Relaxed structures: Cd2Hg3ZnS6

In Cd2Hg3ZnS6, one S atom in 24 (site 5 of 6) was replaced by Cl or As. All runs used one cell of 48 atoms, in which the atoms and the lattice relaxed.

Cd2Hg3ZnS6 (P3m1), relaxed in PBE0:
{"group": "P3m1", "cell": {"a": 4.116, "c": 20.24}, "sites": [["Cd", "1a", 0, 0, 0.4964], ["Cd", "1c", "2/3", "1/3", 0.0081], ["Hg", "1a", 0, 0, 0.8386], ["Hg", "1c", "2/3", "1/3", 0.3272], ["Hg", "1c", "2/3", "1/3", 0.6674], ["S", "1a", 0, 0, 0.2824], ["S", "1a", 0, 0, 0.6222], ["S", "1a", 0, 0, 0.9647], ["S", "1c", "2/3", "1/3", 0.1341], ["S", "1c", "2/3", "1/3", 0.4533], ["S", "1c", "2/3", "1/3", 0.7934], ["Zn", "1a", 0, 0, 0.1663]]}

Cl substituting for S (site 5 of 6) in Cd2Hg3ZnS6 (P3m1), 1 in 24, relaxed in r2SCAN:
{"group": "P3m1", "cell": {"a": 8.257, "c": 20.428}, "sites": [["Cd", "1a", 0, 0, 0.9864], ["Cd", "1c", "2/3", "1/3", 0.5021], ["Cd", "3d", 0.0211, 0.5106, 0.9867], ["Cd", "3d", 0.1666, 0.3331, 0.5051], ["Cl", "1c", "2/3", "1/3", 0.0298], ["Hg", "1a", 0, 0, 0.3343], ["Hg", "1a", 0, 0, 0.6725], ["Hg", "1c", "2/3", "1/3", 0.1938], ["Hg", "3d", 0.0053, 0.5026, 0.3352], ["Hg", "3d", 0.1634, 0.3267, 0.1613], ["Hg", "3d", 0.5007, 0.0015, 0.6713], ["S", "1a", 0, 0, 0.2082], ["S", "1a", 0, 0, 0.5475], ["S", "1a", 0, 0, 0.8626], ["S", "1c", "2/3", "1/3", 0.3773], ["S", "1c", "2/3", "1/3", 0.7184], ["S", "3d", 0.0106, 0.5053, 0.2076], ["S", "3d", 0.1647, 0.3295, 0.034], ["S", "3d", 0.1659, 0.3319, 0.3803], ["S", "3d", 0.1671, 0.3343, 0.7173], ["S", "3d", 0.5001, 0.0002, 0.8638], ["S", "3d", 0.5007, 0.0014, 0.5466], ["Zn", "1c", "2/3", "1/3", 0.8319], ["Zn", "3d", 0.1662, 0.3323, 0.8306]]}

Cl substituting for S (site 5 of 6) in Cd2Hg3ZnS6 (P3m1), 1 in 24, relaxed in PBEsol:
{"group": "P3m1", "cell": {"a": 8.188, "c": 20.228}, "sites": [["Cd", "1a", 0, 0, 0.9864], ["Cd", "1c", "2/3", "1/3", 0.5023], ["Cd", "3d", 0.0211, 0.5105, 0.9869], ["Cd", "3d", 0.1666, 0.3332, 0.5049], ["Cl", "1c", "2/3", "1/3", 0.0302], ["Hg", "1a", 0, 0, 0.3348], ["Hg", "1a", 0, 0, 0.6724], ["Hg", "1c", "2/3", "1/3", 0.1933], ["Hg", "3d", 0.0046, 0.5023, 0.3351], ["Hg", "3d", 0.1633, 0.3266, 0.1614], ["Hg", "3d", 0.5006, 0.0013, 0.6714], ["S", "1a", 0, 0, 0.2084], ["S", "1a", 0, 0, 0.5473], ["S", "1a", 0, 0, 0.8625], ["S", "1c", "2/3", "1/3", 0.3772], ["S", "1c", "2/3", "1/3", 0.718], ["S", "3d", 0.0109, 0.5055, 0.2077], ["S", "3d", 0.1646, 0.3292, 0.0345], ["S", "3d", 0.1661, 0.3322, 0.3799], ["S", "3d", 0.1671, 0.3342, 0.7169], ["S", "3d", 0.5001, 0.0002, 0.8636], ["S", "3d", 0.5006, 0.0013, 0.5465], ["Zn", "1c", "2/3", "1/3", 0.8323], ["Zn", "3d", 0.1663, 0.3325, 0.831]]}

Cl substituting for S (site 5 of 6) in Cd2Hg3ZnS6 (P3m1), 1 in 24, relaxed in r2SCAN+D4:
{"group": "P3m1", "cell": {"a": 8.221, "c": 20.359}, "sites": [["Cd", "1a", 0, 0, 0.986], ["Cd", "1c", "2/3", "1/3", 0.5018], ["Cd", "3d", 0.0202, 0.5101, 0.9869], ["Cd", "3d", 0.1666, 0.3332, 0.505], ["Cl", "1c", "2/3", "1/3", 0.0312], ["Hg", "1a", 0, 0, 0.3349], ["Hg", "1a", 0, 0, 0.6725], ["Hg", "1c", "2/3", "1/3", 0.1931], ["Hg", "3d", 0.0052, 0.5026, 0.3346], ["Hg", "3d", 0.1629, 0.3258, 0.161], ["Hg", "3d", 0.5008, 0.0016, 0.6712], ["S", "1a", 0, 0, 0.2087], ["S", "1a", 0, 0, 0.5476], ["S", "1a", 0, 0, 0.8624], ["S", "1c", "2/3", "1/3", 0.3771], ["S", "1c", "2/3", "1/3", 0.7186], ["S", "3d", 0.0111, 0.5055, 0.2073], ["S", "3d", 0.1646, 0.3291, 0.0341], ["S", "3d", 0.1662, 0.3324, 0.3803], ["S", "3d", 0.1672, 0.3345, 0.7175], ["S", "3d", 0.5002, 0.0004, 0.8639], ["S", "3d", 0.5008, 0.0016, 0.5466], ["Zn", "1c", "2/3", "1/3", 0.8321], ["Zn", "3d", 0.1663, 0.3325, 0.8308]]}

As substituting for S (site 5 of 6) in Cd2Hg3ZnS6 (P3m1), 1 in 24, spin-polarized, relaxed in r2SCAN:
{"group": "P3m1", "cell": {"a": 8.208, "c": 20.407}, "sites": [["As", "1c", "2/3", "1/3", 0.0313], ["Cd", "1a", 0, 0, 0.9919], ["Cd", "1c", "2/3", "1/3", 0.5045], ["Cd", "3d", 0.0101, 0.505, 0.9883], ["Cd", "3d", 0.1665, 0.3331, 0.504], ["Hg", "1a", 0, 0, 0.3283], ["Hg", "1a", 0, 0, 0.6717], ["Hg", "1c", "2/3", "1/3", 0.153], ["Hg", "3d", 0.0015, 0.5007, 0.3344], ["Hg", "3d", 0.1709, 0.3418, 0.1633], ["Hg", "3d", 0.5001, 0.0003, 0.6725], ["S", "1a", 0, 0, 0.2047], ["S", "1a", 0, 0, 0.5473], ["S", "1a", 0, 0, 0.8662], ["S", "1c", "2/3", "1/3", 0.3803], ["S", "1c", "2/3", "1/3", 0.7191], ["S", "3d", 0.0004, 0.5002, 0.5477], ["S", "3d", 0.0027, 0.5014, 0.8636], ["S", "3d", 0.165, 0.3299, 0.3796], ["S", "3d", 0.1663, 0.3325, 0.7182], ["S", "3d", 0.1668, 0.3336, 0.0368], ["S", "3d", 0.5023, 0.0045, 0.2099], ["Zn", "1c", "2/3", "1/3", 0.8336], ["Zn", "3d", 0.1661, 0.3323, 0.8324]]}

As substituting for S (site 5 of 6) in Cd2Hg3ZnS6 (P3m1), 1 in 24, spin-polarized, relaxed in PBEsol:
{"group": "P3m1", "cell": {"a": 8.142, "c": 20.206}, "sites": [["As", "1c", "2/3", "1/3", 0.0319], ["Cd", "1a", 0, 0, 0.992], ["Cd", "1c", "2/3", "1/3", 0.5043], ["Cd", "3d", 0.0089, 0.5045, 0.9885], ["Cd", "3d", 0.1666, 0.3332, 0.504], ["Hg", "1a", 0, 0, 0.3293], ["Hg", "1a", 0, 0, 0.6718], ["Hg", "1c", "2/3", "1/3", 0.1547], ["Hg", "3d", 0.0015, 0.5007, 0.3343], ["Hg", "3d", 0.1702, 0.3403, 0.1628], ["Hg", "3d", 0.5002, 0.0005, 0.6726], ["S", "1a", 0, 0, 0.2051], ["S", "1a", 0, 0, 0.5472], ["S", "1a", 0, 0, 0.8662], ["S", "1c", "2/3", "1/3", 0.3798], ["S", "1c", "2/3", "1/3", 0.7188], ["S", "3d", 0.0002, 0.5001, 0.5475], ["S", "3d", 0.0028, 0.5014, 0.8635], ["S", "3d", 0.1652, 0.3304, 0.3794], ["S", "3d", 0.1663, 0.3326, 0.7178], ["S", "3d", 0.1668, 0.3336, 0.0367], ["S", "3d", 0.5017, 0.0034, 0.2097], ["Zn", "1c", "2/3", "1/3", 0.8342], ["Zn", "3d", 0.1661, 0.3323, 0.8327]]}

As substituting for S (site 5 of 6) in Cd2Hg3ZnS6 (P3m1), 1 in 24, spin-polarized, relaxed in r2SCAN+D4:
{"group": "P3m1", "cell": {"a": 8.171, "c": 20.35}, "sites": [["As", "1c", "2/3", "1/3", 0.0311], ["Cd", "1a", 0, 0, 0.9919], ["Cd", "1c", "2/3", "1/3", 0.5045], ["Cd", "3d", 0.0102, 0.5051, 0.9882], ["Cd", "3d", 0.1665, 0.333, 0.5039], ["Hg", "1a", 0, 0, 0.3276], ["Hg", "1a", 0, 0, 0.6716], ["Hg", "1c", "2/3", "1/3", 0.1528], ["Hg", "3d", 0.0016, 0.5008, 0.3345], ["Hg", "3d", 0.1712, 0.3424, 0.1631], ["Hg", "3d", 0.5002, 0.0003, 0.6724], ["S", "1a", 0, 0, 0.2044], ["S", "1a", 0, 0, 0.5474], ["S", "1a", 0, 0, 0.8663], ["S", "1c", "2/3", "1/3", 0.3805], ["S", "1c", "2/3", "1/3", 0.7193], ["S", "3d", 0.0005, 0.5002, 0.5478], ["S", "3d", 0.0027, 0.5013, 0.8635], ["S", "3d", 0.1647, 0.3295, 0.3797], ["S", "3d", 0.1662, 0.3325, 0.7184], ["S", "3d", 0.1669, 0.3337, 0.0369], ["S", "3d", 0.5025, 0.005, 0.2101], ["Zn", "1c", "2/3", "1/3", 0.8338], ["Zn", "3d", 0.1661, 0.3322, 0.8325]]}
